Relaxed structures: WMoP2I2

Biaxial strain was applied to WMoP2I2 in the (010) plane. Positive strain is tensile. Indices refer to the conventional cell of the ordered crystal (Pmc21). The atoms and the rest of the lattice relaxed, so that the only stress is the imposed one.

WMoP2I2 (Pmc21), -1.5% biaxial strain in the (010) plane, relaxed in r2SCAN+D3(BJ) (VASP):
{"group": "Pmc2_1", "cell": {"a": 3.382, "b": 12.778, "c": 6.089}, "sites": [["I", "2a", 0, 0.417, 0.1842], ["I", "2b", 0.5, 0.0834, 0.3141], ["Mo", "2a", 0, 0.2442, 0.4477], ["P", "2a", 0, 0.1769, 0.8234], ["P", "2b", 0.5, 0.3239, 0.6786], ["W", "2b", 0.5, 0.2555, 0.0519]]}

WMoP2I2 (Pmc21), -1.5% biaxial strain in the (010) plane, relaxed in rev-vdW-DF2 (VASP):
{"group": "Pmc2_1", "cell": {"a": 3.387, "b": 12.631, "c": 6.063}, "sites": [["I", "2a", 0, 0.4199, 0.1799], ["I", "2b", 0.5, 0.081, 0.3204], ["Mo", "2a", 0, 0.2453, 0.4481], ["P", "2a", 0, 0.1697, 0.8239], ["P", "2b", 0.5, 0.3312, 0.6775], ["W", "2b", 0.5, 0.2547, 0.0502]]}

WMoP2I2 (Pmc21), -3% biaxial strain in the (010) plane, relaxed in r2SCAN+D3(BJ) (VASP):
{"group": "Pmc2_1", "cell": {"a": 3.331, "b": 12.836, "c": 5.996}, "sites": [["I", "2a", 0, 0.4181, 0.1817], ["I", "2b", 0.5, 0.0824, 0.3176], ["Mo", "2a", 0, 0.2446, 0.4468], ["P", "2a", 0, 0.1728, 0.8232], ["P", "2b", 0.5, 0.3279, 0.6785], ["W", "2b", 0.5, 0.255, 0.0522]]}

WMoP2I2 (Pmc21), -3% biaxial strain in the (010) plane, relaxed in rev-vdW-DF2 (VASP):
{"group": "Pmc2_1", "cell": {"a": 3.335, "b": 12.73, "c": 5.971}, "sites": [["I", "2a", 0, 0.4204, 0.1805], ["I", "2b", 0.5, 0.0803, 0.3211], ["Mo", "2a", 0, 0.2448, 0.4474], ["P", "2a", 0, 0.166, 0.8232], ["P", "2b", 0.5, 0.3345, 0.6778], ["W", "2b", 0.5, 0.2548, 0.05]]}

WMoP2I2 (Pmc21), -4.5% biaxial strain in the (010) plane, relaxed in r2SCAN+D3(BJ) (VASP):
{"group": "Pmc2_1", "cell": {"a": 3.279, "b": 12.912, "c": 5.903}, "sites": [["I", "2a", 0, 0.4188, 0.1816], ["I", "2b", 0.5, 0.0816, 0.3191], ["Mo", "2a", 0, 0.2444, 0.4467], ["P", "2a", 0, 0.1683, 0.8229], ["P", "2b", 0.5, 0.3324, 0.6785], ["W", "2b", 0.5, 0.255, 0.0512]]}

WMoP2I2 (Pmc21), -4.5% biaxial strain in the (010) plane, relaxed in rev-vdW-DF2 (VASP):
{"group": "Pmc2_1", "cell": {"a": 3.283, "b": 12.845, "c": 5.878}, "sites": [["I", "2a", 0, 0.4208, 0.1796], ["I", "2b", 0.5, 0.0798, 0.3233], ["Mo", "2a", 0, 0.245, 0.4475], ["P", "2a", 0, 0.1622, 0.8231], ["P", "2b", 0.5, 0.3381, 0.6776], ["W", "2b", 0.5, 0.2546, 0.049]]}

WMoP2I2 (Pmc21), -4.5% biaxial strain in the (010) plane, other dimensions held, relaxed in r2SCAN+D3(BJ) (VASP):
{"group": "Pmc2_1", "cell": {"a": 3.279, "b": 12.694, "c": 5.903}, "sites": [["I", "2a", 0, 0.4208, 0.1812], ["I", "2b", 0.5, 0.0796, 0.3195], ["Mo", "2a", 0, 0.2443, 0.4467], ["P", "2a", 0, 0.1667, 0.8226], ["P", "2b", 0.5, 0.3339, 0.6787], ["W", "2b", 0.5, 0.2551, 0.0512]]}

WMoP2I2 (Pmc21), -4.5% biaxial strain in the (010) plane, other dimensions held, relaxed in rev-vdW-DF2 (VASP):
{"group": "Pmc2_1", "cell": {"a": 3.283, "b": 12.557, "c": 5.878}, "sites": [["I", "2a", 0, 0.4235, 0.179], ["I", "2b", 0.5, 0.0771, 0.3236], ["Mo", "2a", 0, 0.2448, 0.4474], ["P", "2a", 0, 0.1606, 0.8227], ["P", "2b", 0.5, 0.3397, 0.6778], ["W", "2b", 0.5, 0.2547, 0.0495]]}
